Relaxed structures: Mg2Co3Ga

Biaxial strain was applied to Mg2Co3Ga in the (0001) plane. Positive strain is tensile. Indices refer to the conventional cell of the ordered crystal (R-3m). On the cubic axes of the simpler crystal in which Co and Ga aren't told apart, (0001) is of the type {111}. The atoms and the rest of the lattice relaxed, so that the only stress is the imposed one.

Mg2Co3Ga (R-3m), spin-polarized, relaxed in r2SCAN+rVV10:
{"group": "R-3m", "cell": {"a": 4.882, "c": 12.029}, "sites": [["Co", "9d", 0, 0.5, 0.5], ["Ga", "3a", 0, 0, 0], ["Mg", "6c", 0, 0, 0.3794]]}

Mg2Co3Ga (R-3m), -2% biaxial strain in the (0001) plane, spin-polarized, relaxed in r2SCAN:
{"group": "R-3m", "cell": {"a": 4.799, "c": 12.168}, "sites": [["Co", "9d", 0, 0.5, 0.5], ["Ga", "3a", 0, 0, 0], ["Mg", "6c", 0, 0, 0.3804]]}

Mg2Co3Ga (R-3m), -2% biaxial strain in the (0001) plane, spin-polarized, relaxed in PBEsol:
{"group": "R-3m", "cell": {"a": 4.764, "c": 12.019}, "sites": [["Co", "9d", 0, 0.5, 0.5], ["Ga", "3a", 0, 0, 0], ["Mg", "6c", 0, 0, 0.3802]]}

Mg2Co3Ga (R-3m), -2% biaxial strain in the (0001) plane, spin-polarized, relaxed in r2SCAN+rVV10:
{"group": "R-3m", "cell": {"a": 4.784, "c": 12.134}, "sites": [["Co", "9d", 0, 0.5, 0.5], ["Ga", "3a", 0, 0, 0], ["Mg", "6c", 0, 0, 0.3803]]}

Mg2Co3Ga (R-3m), -2% biaxial strain in the (0001) plane, spin-polarized, relaxed in HSE06 (doubtful):
{"group": "R-3m", "cell": {"a": 4.913, "c": 12.581}, "sites": [["Co", "9d", 0, 0.5, 0.5], ["Ga", "3a", 0, 0, 0], ["Mg", "6c", 0, 0, 0.3777]]}

Mg2Co3Ga (R-3m), -1% biaxial strain in the (0001) plane, spin-polarized, relaxed in r2SCAN:
{"group": "R-3m", "cell": {"a": 4.848, "c": 12.113}, "sites": [["Co", "9d", 0, 0.5, 0.5], ["Ga", "3a", 0, 0, 0], ["Mg", "6c", 0, 0, 0.3799]]}

Mg2Co3Ga (R-3m), -1% biaxial strain in the (0001) plane, spin-polarized, relaxed in PBEsol:
{"group": "R-3m", "cell": {"a": 4.812, "c": 11.941}, "sites": [["Co", "9d", 0, 0.5, 0.5], ["Ga", "3a", 0, 0, 0], ["Mg", "6c", 0, 0, 0.3797]]}

Mg2Co3Ga (R-3m), -1% biaxial strain in the (0001) plane, spin-polarized, relaxed in r2SCAN+rVV10:
{"group": "R-3m", "cell": {"a": 4.832, "c": 12.08}, "sites": [["Co", "9d", 0, 0.5, 0.5], ["Ga", "3a", 0, 0, 0], ["Mg", "6c", 0, 0, 0.3799]]}

Mg2Co3Ga (R-3m), -1% biaxial strain in the (0001) plane, spin-polarized, relaxed in HSE06 (doubtful):
{"group": "R-3m", "cell": {"a": 4.963, "c": 12.542}, "sites": [["Co", "9d", 0, 0.5, 0.5], ["Ga", "3a", 0, 0, 0], ["Mg", "6c", 0, 0, 0.3775]]}

Mg2Co3Ga (R-3m), +1% biaxial strain in the (0001) plane, spin-polarized, relaxed in r2SCAN:
{"group": "R-3m", "cell": {"a": 4.945, "c": 12.017}, "sites": [["Co", "9d", 0, 0.5, 0.5], ["Ga", "3a", 0, 0, 0], ["Mg", "6c", 0, 0, 0.3791]]}

Mg2Co3Ga (R-3m), +1% biaxial strain in the (0001) plane, spin-polarized, relaxed in PBEsol:
{"group": "R-3m", "cell": {"a": 4.91, "c": 11.771}, "sites": [["Co", "9d", 0, 0.5, 0.5], ["Ga", "3a", 0, 0, 0], ["Mg", "6c", 0, 0, 0.3786]]}

Mg2Co3Ga (R-3m), +1% biaxial strain in the (0001) plane, spin-polarized, relaxed in r2SCAN+rVV10:
{"group": "R-3m", "cell": {"a": 4.93, "c": 11.983}, "sites": [["Co", "9d", 0, 0.5, 0.5], ["Ga", "3a", 0, 0, 0], ["Mg", "6c", 0, 0, 0.379]]}

Mg2Co3Ga (R-3m), +1% biaxial strain in the (0001) plane, spin-polarized, relaxed in HSE06 (doubtful):
{"group": "R-3m", "cell": {"a": 5.063, "c": 12.458}, "sites": [["Co", "9d", 0, 0.5, 0.5], ["Ga", "3a", 0, 0, 0], ["Mg", "6c", 0, 0, 0.377]]}

Mg2Co3Ga (R-3m), +2% biaxial strain in the (0001) plane, spin-polarized, relaxed in r2SCAN:
{"group": "R-3m", "cell": {"a": 4.994, "c": 11.973}, "sites": [["Co", "9d", 0, 0.5, 0.5], ["Ga", "3a", 0, 0, 0], ["Mg", "6c", 0, 0, 0.3787]]}

Mg2Co3Ga (R-3m), +2% biaxial strain in the (0001) plane, spin-polarized, relaxed in PBEsol:
{"group": "R-3m", "cell": {"a": 4.958, "c": 11.683}, "sites": [["Co", "9d", 0, 0.5, 0.5], ["Ga", "3a", 0, 0, 0], ["Mg", "6c", 0, 0, 0.378]]}

Mg2Co3Ga (R-3m), +2% biaxial strain in the (0001) plane, spin-polarized, relaxed in r2SCAN+rVV10:
{"group": "R-3m", "cell": {"a": 4.979, "c": 11.938}, "sites": [["Co", "9d", 0, 0.5, 0.5], ["Ga", "3a", 0, 0, 0], ["Mg", "6c", 0, 0, 0.3786]]}

Mg2Co3Ga (R-3m), +2% biaxial strain in the (0001) plane, spin-polarized, relaxed in HSE06 (doubtful):
{"group": "R-3m", "cell": {"a": 5.114, "c": 12.415}, "sites": [["Co", "9d", 0, 0.5, 0.5], ["Ga", "3a", 0, 0, 0], ["Mg", "6c", 0, 0, 0.3768]]}

Mg2Co3Ga (R-3m), +2% biaxial strain in the (0001) plane, other dimensions held, spin-polarized, relaxed in r2SCAN:
{"group": "R-3m", "cell": {"a": 4.994, "c": 12.063}, "sites": [["Co", "9d", 0, 0.5, 0.5], ["Ga", "3a", 0, 0, 0], ["Mg", "6c", 0, 0, 0.379]]}

Mg2Co3Ga (R-3m), +2% biaxial strain in the (0001) plane, other dimensions held, spin-polarized, relaxed in PBEsol:
{"group": "R-3m", "cell": {"a": 4.958, "c": 11.859}, "sites": [["Co", "9d", 0, 0.5, 0.5], ["Ga", "3a", 0, 0, 0], ["Mg", "6c", 0, 0, 0.3785]]}

Mg2Co3Ga (R-3m), +2% biaxial strain in the (0001) plane, other dimensions held, spin-polarized, relaxed in r2SCAN+rVV10:
{"group": "R-3m", "cell": {"a": 4.979, "c": 12.032}, "sites": [["Co", "9d", 0, 0.5, 0.5], ["Ga", "3a", 0, 0, 0], ["Mg", "6c", 0, 0, 0.3789]]}

Mg2Co3Ga (R-3m), +2% biaxial strain in the (0001) plane, other dimensions held, spin-polarized, relaxed in HSE06 (doubtful):
{"group": "R-3m", "cell": {"a": 5.114, "c": 12.502}, "sites": [["Co", "9d", 0, 0.5, 0.5], ["Ga", "3a", 0, 0, 0], ["Mg", "6c", 0, 0, 0.377]]}
